Relaxed structures: TaNbP2

In TaNbP2, every P atom was replaced by N, Sb or Bi. Each began in the structure of TaNbP2, and the atoms and the lattice relaxed within its symmetry.

TaNbP2 (Pmm2), relaxed in r2SCAN+SOC:
{"group": "Pmm2", "cell": {"a": 3.33, "b": 3.33, "c": 11.426}, "sites": [["Nb", "1a", 0, 0, 0.5005], ["Nb", "1b", 0, 0.5, 0.2494], ["P", "1a", 0, 0, 0.9173], ["P", "1b", 0, 0.5, 0.6679], ["P", "1c", 0.5, 0, 0.1663], ["P", "1d", 0.5, 0.5, 0.417], ["Ta", "1c", 0.5, 0, 0.7511], ["Ta", "1d", 0.5, 0.5, 0.9999]]}

TaNbN2 (Pmm2), relaxed in r2SCAN:
{"group": "Pmm2", "cell": {"a": 2.902, "b": 2.903, "c": 10.277}, "sites": [["N", "1a", 0, 0, 0.0819], ["N", "1b", 0, 0.5, 0.8352], ["N", "1c", 0.5, 0, 0.3291], ["N", "1d", 0.5, 0.5, 0.5823], ["Nb", "1a", 0, 0, 0.5008], ["Nb", "1c", 0.5, 0, 0.7511], ["Ta", "1b", 0, 0.5, 0.2499], ["Ta", "1d", 0.5, 0.5, 0.0003]]}

TaNbN2 (Pmm2), relaxed in PBEsol:
{"group": "Pmm2", "cell": {"a": 2.887, "b": 2.887, "c": 10.223}, "sites": [["N", "1a", 0, 0, 0.082], ["N", "1b", 0, 0.5, 0.8346], ["N", "1c", 0.5, 0, 0.3299], ["N", "1d", 0.5, 0.5, 0.5824], ["Nb", "1a", 0, 0, 0.5008], ["Nb", "1c", 0.5, 0, 0.7508], ["Ta", "1b", 0, 0.5, 0.25], ["Ta", "1d", 0.5, 0.5, 0.0001]]}

TaNbN2 (Pmm2), relaxed in r2SCAN+SOC:
{"group": "Pmm2", "cell": {"a": 2.902, "b": 2.902, "c": 10.275}, "sites": [["N", "1a", 0, 0, 0.0819], ["N", "1b", 0, 0.5, 0.8352], ["N", "1c", 0.5, 0, 0.3291], ["N", "1d", 0.5, 0.5, 0.5823], ["Nb", "1a", 0, 0, 0.5008], ["Nb", "1c", 0.5, 0, 0.7511], ["Ta", "1b", 0, 0.5, 0.2499], ["Ta", "1d", 0.5, 0.5, 0.0003]]}

TaNbN2 (Pmm2), relaxed in HSE06:
{"group": "Pmm2", "cell": {"a": 2.889, "b": 2.889, "c": 10.229}, "sites": [["N", "1a", 0, 0, 0.0818], ["N", "1b", 0, 0.5, 0.8344], ["N", "1c", 0.5, 0, 0.3298], ["N", "1d", 0.5, 0.5, 0.5823], ["Nb", "1a", 0, 0, 0.5011], ["Nb", "1c", 0.5, 0, 0.7508], ["Ta", "1b", 0, 0.5, 0.2502], ["Ta", "1d", 0.5, 0.5, 0]]}

TaNbSb2 (Pmm2), relaxed in PBEsol:
{"group": "Pmm2", "cell": {"a": 3.696, "b": 3.697, "c": 12.105}, "sites": [["Nb", "1a", 0, 0, 0.4986], ["Nb", "1b", 0, 0.5, 0.2477], ["Sb", "1a", 0, 0, 0.9192], ["Sb", "1b", 0, 0.5, 0.6689], ["Sb", "1c", 0.5, 0, 0.1691], ["Sb", "1d", 0.5, 0.5, 0.4188], ["Ta", "1c", 0.5, 0, 0.749], ["Ta", "1d", 0.5, 0.5, 0.9983]]}

TaNbSb2 (Pmm2), relaxed in r2SCAN+SOC:
{"group": "Pmm2", "cell": {"a": 3.714, "b": 3.715, "c": 12.29}, "sites": [["Nb", "1a", 0, 0, 0.5007], ["Nb", "1c", 0.5, 0, 0.752], ["Sb", "1a", 0, 0, 0.0813], ["Sb", "1b", 0, 0.5, 0.8319], ["Sb", "1c", 0.5, 0, 0.3312], ["Sb", "1d", 0.5, 0.5, 0.5818], ["Ta", "1b", 0, 0.5, 0.2501], ["Ta", "1d", 0.5, 0.5, 0.0015]]}

TaNbSb2 (Pmm2), relaxed in HSE06:
{"group": "Pmm2", "cell": {"a": 3.704, "b": 3.705, "c": 12.129}, "sites": [["Nb", "1a", 0, 0, 0.5015], ["Nb", "1c", 0.5, 0, 0.752], ["Sb", "1a", 0, 0, 0.081], ["Sb", "1b", 0, 0.5, 0.8307], ["Sb", "1c", 0.5, 0, 0.3316], ["Sb", "1d", 0.5, 0.5, 0.5813], ["Ta", "1b", 0, 0.5, 0.251], ["Ta", "1d", 0.5, 0.5, 0.0014]]}

TaNbBi2 (Pmm2), relaxed in PBEsol:
{"group": "Pmm2", "cell": {"a": 3.801, "b": 3.802, "c": 12.377}, "sites": [["Bi", "1a", 0, 0, 0.9197], ["Bi", "1b", 0, 0.5, 0.6693], ["Bi", "1c", 0.5, 0, 0.1697], ["Bi", "1d", 0.5, 0.5, 0.4192], ["Nb", "1a", 0, 0, 0.498], ["Nb", "1b", 0, 0.5, 0.2471], ["Ta", "1c", 0.5, 0, 0.7485], ["Ta", "1d", 0.5, 0.5, 0.9979]]}

TaNbBi2 (Pmm2), relaxed in r2SCAN+SOC:
{"group": "Pmm2", "cell": {"a": 3.811, "b": 3.813, "c": 12.6}, "sites": [["Bi", "1a", 0, 0, 0.0809], ["Bi", "1b", 0, 0.5, 0.8316], ["Bi", "1c", 0.5, 0, 0.331], ["Bi", "1d", 0.5, 0.5, 0.5816], ["Nb", "1a", 0, 0, 0.5011], ["Nb", "1c", 0.5, 0, 0.7523], ["Ta", "1b", 0, 0.5, 0.2502], ["Ta", "1d", 0.5, 0.5, 0.0017]]}

TaNbBi2 (Pmm2), relaxed in HSE06:
{"group": "Pmm2", "cell": {"a": 3.804, "b": 3.804, "c": 12.42}, "sites": [["Bi", "1a", 0, 0, 0.0805], ["Bi", "1b", 0, 0.5, 0.8303], ["Bi", "1c", 0.5, 0, 0.3312], ["Bi", "1d", 0.5, 0.5, 0.5811], ["Nb", "1a", 0, 0, 0.5019], ["Nb", "1c", 0.5, 0, 0.7525], ["Ta", "1b", 0, 0.5, 0.2512], ["Ta", "1d", 0.5, 0.5, 0.0016]]}
